Relaxed structures: TiIr2Ga

One point defect at a time was put into TiIr2Ga: Ir-on-Ga antisite; B interstitial. The perfect cell has 32 atoms. Its lattice was held, and the atoms relaxed.

A neutral Ir-on-Ga antisite in TiIr2Ga (I4/mmm), 32-atom cell, relaxed in r2SCAN:
{"group": "I4/mmm", "cell": {"a": 8.155, "c": 13.769}, "sites": [["Ga", "2b", 0, 0, 0.5], ["Ga", "4c", 0, 0.5, 0], ["Ga", "8f", 0.25, 0.25, 0.25], ["Ir", "2a", 0, 0, 0], ["Ir", "16n", 0, 0.2476, 0.1338], ["Ir", "16n", 0, 0.2524, 0.3793], ["Ti", "4d", 0, 0.5, 0.25], ["Ti", "4e", 0, 0, 0.2597], ["Ti", "8h", 0.2352, 0.2352, 0]]}

A neutral Ir-on-Ga antisite in TiIr2Ga (I4/mmm), 32-atom cell, relaxed in PBEsol:
{"group": "I4/mmm", "cell": {"a": 8.1, "c": 13.784}, "sites": [["Ga", "2b", 0, 0, 0.5], ["Ga", "4c", 0, 0.5, 0], ["Ga", "8f", 0.25, 0.25, 0.25], ["Ir", "2a", 0, 0, 0], ["Ir", "16n", 0, 0.2477, 0.1326], ["Ir", "16n", 0, 0.2524, 0.3786], ["Ti", "4d", 0, 0.5, 0.25], ["Ti", "4e", 0, 0, 0.2589], ["Ti", "8h", 0.2366, 0.2366, 0]]}

A neutral B interstitial in TiIr2Ga (I4/mmm), 32-atom cell, relaxed in r2SCAN:
{"group": "I4mm", "cell": {"a": 8.155, "c": 13.769}, "sites": [["B", "2a", 0, 0, 0.1313], ["Ga", "2a", 0, 0, 0.2808], ["Ga", "2a", 0, 0, 0.7492], ["Ga", "4b", 0, 0.5, 0.2485], ["Ga", "8c", 0.2491, 0.2491, 0.5003], ["Ir", "8d", 0, 0.2513, 0.6281], ["Ir", "8d", 0, 0.2527, 0.1233], ["Ir", "8d", 0, 0.2539, 0.8708], ["Ir", "8d", 0, 0.2552, 0.3802], ["Ti", "2a", 0, 0, 0.5065], ["Ti", "2a", 0, 0, 0.9748], ["Ti", "4b", 0, 0.5, 0.0015], ["Ti", "8c", 0.2481, 0.2481, 0.2514]]}

A neutral B interstitial in TiIr2Ga (I4/mmm), 32-atom cell, relaxed in PBEsol:
{"group": "I4mm", "cell": {"a": 8.1, "c": 13.784}, "sites": [["B", "2a", 0, 0, 0.1309], ["Ga", "2a", 0, 0, 0.2796], ["Ga", "2a", 0, 0, 0.7496], ["Ga", "4b", 0, 0.5, 0.2488], ["Ga", "8c", 0.2492, 0.2492, 0.5004], ["Ir", "8d", 0, 0.2511, 0.6278], ["Ir", "8d", 0, 0.2534, 0.1236], ["Ir", "8d", 0, 0.2539, 0.8713], ["Ir", "8d", 0, 0.2552, 0.3799], ["Ti", "2a", 0, 0, 0.5061], ["Ti", "2a", 0, 0, 0.9755], ["Ti", "4b", 0, 0.5, 0.0013], ["Ti", "8c", 0.2487, 0.2487, 0.2515]]}
